Relaxed structures: Cd2ZnN2

A uniaxial stress strained Cd2ZnN2 along [110]. Positive strain is tensile. Indices refer to the conventional cell of the ordered crystal (I4/mmm). The atoms and the rest of the lattice relaxed, so that the only stress is the imposed one.

Cd2ZnN2 (I4/mmm), -1.5% uniaxial strain along [110], relaxed in PBEsol (VASP):
{"group": "Fmmm", "cell": {"a": 4.705, "b": 4.825, "c": 12.713}, "sites": [["Cd", "8i", 0, 0, 0.335], ["N", "8i", 0, 0, 0.1447], ["Zn", "4a", 0, 0, 0]]}

Cd2ZnN2 (I4/mmm), -0.75% uniaxial strain along [110], relaxed in PBEsol (VASP):
{"group": "Fmmm", "cell": {"a": 4.741, "b": 4.8, "c": 12.699}, "sites": [["Cd", "8i", 0, 0, 0.335], ["N", "8i", 0, 0, 0.1448], ["Zn", "4a", 0, 0, 0]]}

Cd2ZnN2 (I4/mmm), +0.75% uniaxial strain along [110], relaxed in PBEsol (VASP):
{"group": "Fmmm", "cell": {"a": 4.754, "b": 4.812, "c": 12.677}, "sites": [["Cd", "8i", 0, 0, 0.3351], ["N", "8i", 0, 0, 0.145], ["Zn", "4a", 0, 0, 0]]}

Cd2ZnN2 (I4/mmm), +1.5% uniaxial strain along [110], relaxed in PBEsol (VASP):
{"group": "Fmmm", "cell": {"a": 4.732, "b": 4.848, "c": 12.667}, "sites": [["Cd", "8i", 0, 0, 0.3351], ["N", "8i", 0, 0, 0.1451], ["Zn", "4a", 0, 0, 0]]}

Cd2ZnN2 (I4/mmm), +1.5% uniaxial strain along [110], other dimensions held, relaxed in PBEsol (VASP):
{"group": "Fmmm", "cell": {"a": 4.776, "b": 4.848, "c": 12.687}, "sites": [["Cd", "8i", 0, 0, 0.3348], ["N", "8i", 0, 0, 0.1451], ["Zn", "4a", 0, 0, 0]]}
